Relaxed structures: PbGeO2

In PbGeO2, every Ge atom was replaced by Cu, Zn or Cd. Each began in the structure of PbGeO2, and the atoms and the lattice relaxed within its symmetry.

PbZnO2 (P4/nmm), unstable to distortion according to a learned potential, relaxed in rev-vdW-DF2 (VASP):
{"group": "P4/nmm", "origin": 2, "cell": {"a": 3.943, "c": 8.303}, "sites": [["O", "4f", 0.25, 0.75, 0.3147], ["Pb", "2c", 0.25, 0.25, 0.1656], ["Zn", "2c", 0.25, 0.25, 0.622]]}

PbCdO2 (P4/nmm), held on the lattice of PbGeO2, relaxed in rev-vdW-DF2 (VASP):
{"group": "P4/nmm", "origin": 2, "cell": {"a": 3.804, "c": 9.743}, "sites": [["Cd", "2c", 0.25, 0.25, 0.5647], ["O", "4f", 0.25, 0.75, 0.3238], ["Pb", "2c", 0.25, 0.25, 0.1925]]}
